Computed properties of Ba2FeNiO4 (C2/m)

Ba2FeNiO4 was built from BaNiO2 (Cmcm) by making a 1 + 1 superlattice of Ni and Fe (001) planes.

Method
The geometry is from r2SCAN (our DFT code, 500 eV cutoff) under symmetry constraints. Single-point runs followed with the hybrid HSE06 (our DFT code). Values from PBEsol (our DFT code) follow a separate relaxation.

Computing times, on virtual CPUs of a shared AMD EPYC server
Method | k-points | One run
r2SCAN (our DFT code) | 5×5×5 | 96 s on 1 CPU
r2SCAN (VASP) | 5×5×5 | not given
PBEsol (our DFT code) | 5×5×5 | 56 s on 1 CPU
r2SCAN+rVV10 (our DFT code) | 5×5×5 | 38 s on 1 CPU
r2SCANh (our DFT code) | 3×3×3 | 83 s on 1 CPU
HSE06 (our DFT code) | 5×5×5 | 69 s on 4 CPUs
HSE06 (VASP) | 6×6×6 | not given
One run is the wall time to compute the 8-atom cell from scratch, at fixed geometry with those k-points, plus any analysis of its bands, orbitals and charges, which differs between methods. HSE06 (VASP) takes its exact exchange from every second k-point along each axis.

Bulk Ba2FeNiO4 (1 + 1 superlattice) was computed with parallel spins. At its relaxed geometry under PBEsol, the lower of two antiparallel starts ends about 50 meV per magnetic atom lower, so the moment, gap and stability given are not the ground state's. That test may not hold for r2SCAN, which finds much larger moments.

Structure
Monoclinic, C2/m (No. 12), with a = 9.357 Å, b = 5.805 Å, c = 4.706 Å, β = 90.5°
O 8j (0.412, 0.277, 0.275)
Fe 2c (0, 0, 1/2)
Ni 2a (0, 0, 0)
Ba 4i (0.654, 0, 0.245)

Ba has 8 O at 2.74 to 2.99 Å.

Stability
At 0 K, the machine-learned potential PET-OMat-S finds no imaginary vibration in a supercell of 64 atoms.

Properties
Property | r2SCAN | HSE06 | PBEsol
Band gap (eV) | 0.52 | 2.04 | 0.00
Formation energy (eV/atom) | −2.111 | n/a | n/a
Spin moment per atom (μB) | 0.50 | 0.50 | 0.25
Volume per atom (Å³) | 15.97 | n/a | n/a
Harmonic-mean electron mass (m_e) | n/a | 2.247 | n/a

In r2SCAN the valence edge is mainly Fe d and Ni d; the conduction edge is mainly Fe d. TASK in the program GPAW has no result, as it didn't converge within the allowed steps. PBEsol+DMFT in the program w2dynamics has no result, as its Monte Carlo chains stayed in different states.